Ag2Hg4B2Se3S5 (P1)

This crystal was derived from AgHg2BS4 (Pmn21) by replacing 37.5% of the S by Se in an ordered pattern.

Method
Structure relaxed by HSE06 in our DFT code. Relaxed separately: r2SCAN (our DFT code) and the machine-learned potential PET-MAD-S 1.6.

Computing times, on virtual CPUs of a shared AMD EPYC server
Method | k-points | One run
HSE06 (our DFT code) | 3×3×3 | 2.4 min on 2 CPUs
r2SCAN (our DFT code) | 4×4×4 | 2.2 min on 2 CPUs
B3PW91 (VASP) | 2×2×2 | not given
PET-MAD-S 1.6 | n/a | under 1 s on 1 CPU
One run is the wall time to compute the 16-atom cell from scratch, at fixed geometry with those k-points, plus any analysis of its bands, orbitals and charges, which differs between methods. Semilocal runs correct the energies, forces and stresses of HSE06 (our DFT code) for a coarse k-mesh, and a single run's time leaves them out.

Spin-orbit coupling is left out of the properties listed below, though the crystal holds Hg. The formation energy's elemental references include the S8 molecule. The HSE06 k-mesh is coarse, which can put its gap about 0.05 eV off.

Structure
The crystal is triclinic (P1). Its primitive cell in extended XYZ format, in Å:
16
Lattice="8.0213 0.0292 -0.0282 0.0254 6.7425 0.0104 -0.0238 0.0101 6.5209" pbc="T T T"
B 7.932 1.257 3.296
B 4.041 5.56 0.077
S 7.975 6.211 2.588
S 4.013 0.599 5.854
S 7.984 1.353 5.218
S 4.029 5.49 1.994
S 6.346 2.148 2.663
Se 1.699 2.125 2.668
Se 2.287 4.648 5.914
Se 5.743 4.608 5.95
Ag 0.022 5.868 0.069
Ag 4.105 0.962 3.297
Hg 1.936 4.723 3.295
Hg 2.068 2.05 0.065
Hg 6.067 4.663 3.348
Hg 5.979 2.01 0.15

Stability
At 0 K, HSE06 finds no imaginary vibration at the zone centre. Its HSE06 energy of mixing from AgHg2BS4 and AgHg2BSe4 in the Pmn21 structure is −4 meV/atom.

Properties
Property | HSE06 | r2SCAN | PET-MAD-S 1.6
Band gap (eV) | 1.28 | 0.68 | n/a
Formation energy (eV/atom) | −0.277 | −0.263 | −0.271
Volume per atom (Å³) | 22.04 | 22.03 | 22.04
Bulk modulus (GPa) | n/a | n/a | 62

In HSE06 the gap is direct. LDA in the program VASP disagrees on the band gap, giving 0.26 eV. The hybrid B3PW91 in the program VASP disagrees on the band gap, giving 1.62 eV.